Relaxed structures: Zn8S3Se4Te

One point defect at a time was put into Zn8S3Se4Te: Zn vacancy (site 8 of 8); Se interstitial. The perfect cell has 32 atoms. Its lattice was held, and the atoms relaxed.

Zn8S3Se4Te (Pm), relaxed in r2SCAN:
{"group": "Pm", "cell": {"a": 6.868, "b": 3.972, "c": 13.035, "beta": 90.0}, "sites": [["S", "1a", 0.1668, 0, 0.5654], ["S", "1b", 0.3351, 0.5, 0.8012], ["S", "1b", 0.6672, 0.5, 0.5632], ["Se", "1a", 0.8305, 0, 0.3198], ["Se", "1a", 0.8314, 0, 0.806], ["Se", "1b", 0.3354, 0.5, 0.3238], ["Se", "1b", 0.664, 0.5, 0.0621], ["Te", "1a", 0.1697, 0, 0.0616], ["Zn", "1a", 0.1679, 0, 0.2617], ["Zn", "1a", 0.174, 0, 0.7457], ["Zn", "1a", 0.8199, 0, 0.9936], ["Zn", "1a", 0.8328, 0, 0.5096], ["Zn", "1b", 0.334, 0.5, 0.5119], ["Zn", "1b", 0.3469, 0.5, 0.9801], ["Zn", "1b", 0.6595, 0.5, 0.7422], ["Zn", "1b", 0.6649, 0.5, 0.2521]]}

Zn8S3Se4Te (Pm), relaxed in PBEsol:
{"group": "Pm", "cell": {"a": 6.823, "b": 3.946, "c": 12.956, "beta": 90.01}, "sites": [["S", "1a", 0.1668, 0, 0.5653], ["S", "1b", 0.335, 0.5, 0.8009], ["S", "1b", 0.6673, 0.5, 0.563], ["Se", "1a", 0.8304, 0, 0.32], ["Se", "1a", 0.8317, 0, 0.806], ["Se", "1b", 0.3354, 0.5, 0.324], ["Se", "1b", 0.6637, 0.5, 0.0622], ["Te", "1a", 0.1698, 0, 0.0617], ["Zn", "1a", 0.1678, 0, 0.2617], ["Zn", "1a", 0.1743, 0, 0.7457], ["Zn", "1a", 0.8198, 0, 0.9936], ["Zn", "1a", 0.8329, 0, 0.5099], ["Zn", "1b", 0.3339, 0.5, 0.5122], ["Zn", "1b", 0.3467, 0.5, 0.9796], ["Zn", "1b", 0.6595, 0.5, 0.7421], ["Zn", "1b", 0.6648, 0.5, 0.252]]}

Zn8S3Se4Te (Pm), relaxed in r2SCAN+D4:
{"group": "Pm", "cell": {"a": 6.841, "b": 3.957, "c": 12.991, "beta": 90.0}, "sites": [["S", "1a", 0.1667, 0, 0.5654], ["S", "1b", 0.335, 0.5, 0.8011], ["S", "1b", 0.6673, 0.5, 0.5631], ["Se", "1a", 0.8305, 0, 0.3199], ["Se", "1a", 0.8314, 0, 0.806], ["Se", "1b", 0.3354, 0.5, 0.324], ["Se", "1b", 0.664, 0.5, 0.0622], ["Te", "1a", 0.1697, 0, 0.0617], ["Zn", "1a", 0.168, 0, 0.2617], ["Zn", "1a", 0.174, 0, 0.7457], ["Zn", "1a", 0.8198, 0, 0.9935], ["Zn", "1a", 0.8329, 0, 0.5097], ["Zn", "1b", 0.3339, 0.5, 0.5121], ["Zn", "1b", 0.3469, 0.5, 0.9799], ["Zn", "1b", 0.6595, 0.5, 0.7421], ["Zn", "1b", 0.6649, 0.5, 0.2521]]}

A neutral Zn vacancy (site 8 of 8) in Zn8S3Se4Te (Pm), 32-atom cell, relaxed in r2SCAN:
31
Lattice="-6.868 -3.9718 -0.0001 6.868 -3.9718 0.0001 0.0003 -3.9718 13.0353" pbc="T T T"
Zn -1.315 -4.039 0.106
Zn 5.553 -3.904 0.107
Zn 2.413 -5.958 0.261
Zn 2.488 -1.986 0.323
Se -1.159 -7.944 2.536
Se -1.159 -3.971 2.536
S -4.57 -5.958 2.615
S 2.304 -5.958 2.575
Zn 1.19 -7.936 3.344
Zn 1.19 -3.979 3.344
Zn -2.331 -5.958 3.393
Zn 4.532 -5.958 3.393
S 1.151 -7.94 5.675
S -2.286 -5.958 5.707
S 4.585 -5.958 5.7
S 1.151 -3.976 5.675
Zn -1.144 -7.938 6.448
Zn -4.574 -5.958 6.377
Zn 2.296 -5.958 6.435
Zn -1.144 -3.978 6.448
Se -4.563 -5.958 8.839
Se -1.2 -8.02 8.881
Se 2.44 -5.958 8.854
Se -1.2 -3.895 8.881
Zn 1.124 -7.877 9.504
Zn 1.124 -4.039 9.504
Zn -2.228 -5.958 9.635
Se -2.343 -9.93 12.108
Te -5.731 -7.963 12.189
Te 1.137 -7.925 12.189
Se -2.295 -5.958 12.198

A neutral Zn vacancy (site 8 of 8) in Zn8S3Se4Te (Pm), 32-atom cell, relaxed in PBEsol:
31
Lattice="-6.8227 -3.9462 -0.0006 6.8227 -3.9462 0.0006 0.0012 -3.9462 12.9562" pbc="T T T"
Zn -1.311 -4.022 0.1
Zn 5.512 -3.871 0.1
Zn 2.393 -5.919 0.257
Zn 2.479 -1.973 0.325
Se -1.15 -7.891 2.516
Se -1.15 -3.948 2.516
S -4.537 -5.919 2.604
S 2.288 -5.919 2.559
Zn 1.184 -7.884 3.327
Zn 1.184 -3.955 3.327
Zn -2.314 -5.919 3.382
Zn 4.501 -5.919 3.369
S 1.144 -7.886 5.648
S 1.144 -3.953 5.648
S -2.266 -5.919 5.685
S 4.557 -5.919 5.666
Zn -4.544 -5.919 6.343
Zn -1.135 -7.89 6.417
Zn 2.285 -5.919 6.407
Zn -1.135 -3.949 6.417
Se -1.212 -8.003 8.842
Se -4.534 -5.919 8.792
Se 2.467 -5.919 8.818
Se -1.212 -3.835 8.842
Zn 1.11 -7.813 9.434
Zn 1.11 -4.026 9.434
Zn -2.204 -5.919 9.567
Se -2.334 -9.866 11.989
Te -5.693 -7.917 12.104
Te 1.13 -7.868 12.104
Se -2.277 -5.919 12.112

A neutral Zn vacancy (site 8 of 8) in Zn8S3Se4Te (Pm), 32-atom cell, relaxed in r2SCAN+D4:
31
Lattice="-6.8413 -3.9567 0 6.8413 -3.9567 0 0.0001 -3.9567 12.9908" pbc="T T T"
Zn -1.31 -4.027 0.103
Zn 5.531 -3.886 0.103
Zn 2.403 -5.935 0.261
Zn 2.482 -1.978 0.322
Se -1.154 -7.913 2.525
Se -1.154 -3.957 2.525
S -4.551 -5.935 2.607
S 2.294 -5.935 2.568
Zn 1.185 -7.906 3.333
Zn 1.185 -3.964 3.333
Zn -2.321 -5.935 3.386
Zn 4.514 -5.935 3.379
S 1.145 -7.909 5.658
S -2.276 -5.935 5.693
S 4.567 -5.935 5.68
S 1.145 -3.961 5.658
Zn -1.14 -7.91 6.431
Zn -4.557 -5.935 6.355
Zn 2.288 -5.935 6.413
Zn -1.14 -3.96 6.431
Se -4.546 -5.935 8.809
Se 2.44 -5.935 8.827
Se -1.204 -8.004 8.858
Se -1.204 -3.866 8.858
Zn 1.118 -7.844 9.468
Zn 1.118 -4.026 9.468
Zn -2.215 -5.935 9.599
Se -2.334 -9.892 12.049
Te -5.707 -7.934 12.146
Te 1.134 -7.893 12.146
Se -2.284 -5.935 12.153

A neutral Se interstitial in Zn8S3Se4Te (Pm), 32-atom cell, relaxed in r2SCAN:
33
Lattice="-6.868 -3.9718 -0.0001 6.868 -3.9718 0.0001 0.0003 -3.9718 13.0353" pbc="T T T"
Se -2.364 -5.945 0.154
Zn -1.118 -3.913 0.244
Zn 2.416 -5.998 0.293
Zn 5.733 -4.175 0.286
Zn 2.135 -1.981 0.429
S 2.29 -5.97 2.619
Se -1.126 -8.026 2.708
S -4.66 -5.959 2.732
Se -1.158 -3.966 2.683
Zn -2.383 -6.008 3.33
Zn 1.205 -7.933 3.415
Zn 1.196 -3.996 3.367
Zn 4.485 -5.977 3.457
S -2.336 -5.949 5.646
S 1.157 -7.917 5.72
S 1.156 -3.918 5.67
S 4.545 -5.911 5.759
Zn -1.155 -3.985 6.196
Zn -1.138 -7.865 6.335
Zn 2.226 -5.909 6.33
Zn -4.575 -5.924 6.409
Se -1.122 -3.951 8.604
Se 2.221 -5.815 8.72
Se -1.057 -7.69 8.777
Se -4.542 -5.877 8.862
Zn 4.591 -5.686 9.123
Zn 1.236 -7.831 9.632
Zn 1.083 -3.864 9.592
Zn -2.281 -5.79 9.785
Se 4.683 -6.917 11.08
Te 1.194 -7.984 12.245
Te -5.706 -7.941 12.224
Se -2.269 -6.061 12.292

A neutral Se interstitial in Zn8S3Se4Te (Pm), 32-atom cell, relaxed in PBEsol:
33
Lattice="-6.8227 -3.9462 -0.0006 6.8227 -3.9462 0.0006 0.0012 -3.9462 12.9562" pbc="T T T"
Se -2.362 -5.937 0.169
Zn -1.101 -3.924 0.224
Zn 2.411 -5.951 0.301
Zn 5.691 -4.167 0.289
Zn 2.096 -1.942 0.424
S 2.271 -5.934 2.608
Se -1.119 -7.985 2.697
S -4.643 -5.922 2.715
Se -1.16 -3.954 2.654
Zn -2.379 -5.982 3.292
Zn 1.18 -3.976 3.344
Zn 1.197 -7.881 3.403
Zn 4.451 -5.951 3.441
S -2.324 -5.916 5.602
S 1.143 -3.891 5.637
S 1.148 -7.863 5.696
S 4.514 -5.876 5.732
Zn -1.154 -3.965 6.144
Zn -1.135 -7.818 6.298
Zn 2.21 -5.867 6.296
Zn -4.546 -5.885 6.364
Se -1.108 -3.909 8.548
Se -1.026 -7.607 8.729
Se 2.241 -5.753 8.673
Se -4.505 -5.828 8.803
Zn 4.61 -5.633 9.092
Zn 1.083 -3.828 9.532
Zn 1.257 -7.756 9.571
Zn -2.267 -5.729 9.738
Se 4.597 -6.935 11.007
Te -5.683 -7.858 12.14
Te 1.205 -7.926 12.162
Se -2.248 -6.043 12.214

A neutral Se interstitial in Zn8S3Se4Te (Pm), 32-atom cell, relaxed in r2SCAN+D4:
33
Lattice="-6.8413 -3.9567 0 6.8413 -3.9567 0 0.0001 -3.9567 12.9908" pbc="T T T"
Se -2.359 -5.932 0.159
Zn -1.113 -3.908 0.244
Zn 2.41 -5.978 0.292
Zn 5.712 -4.166 0.288
Zn 2.118 -1.978 0.429
S 2.28 -5.949 2.609
Se -1.12 -7.999 2.702
S -4.644 -5.937 2.725
Se -1.155 -3.954 2.675
Zn -2.376 -5.99 3.316
Zn 1.203 -7.902 3.406
Zn 4.466 -5.957 3.447
Zn 1.192 -3.984 3.355
S -2.328 -5.927 5.626
S 1.153 -7.886 5.704
S 4.527 -5.886 5.742
S 1.151 -3.902 5.651
Zn -1.151 -3.969 6.166
Zn -1.133 -7.834 6.314
Zn 2.217 -5.886 6.308
Zn -4.558 -5.901 6.388
Se -1.118 -3.928 8.567
Se -1.049 -7.649 8.749
Se 2.215 -5.785 8.69
Se -4.522 -5.851 8.832
Zn 4.579 -5.657 9.089
Zn 1.236 -7.795 9.598
Zn 1.076 -3.843 9.56
Zn -2.271 -5.757 9.756
Se 4.656 -6.896 11.039
Te 1.189 -7.959 12.199
Te -5.683 -7.912 12.179
Se -2.258 -6.046 12.248
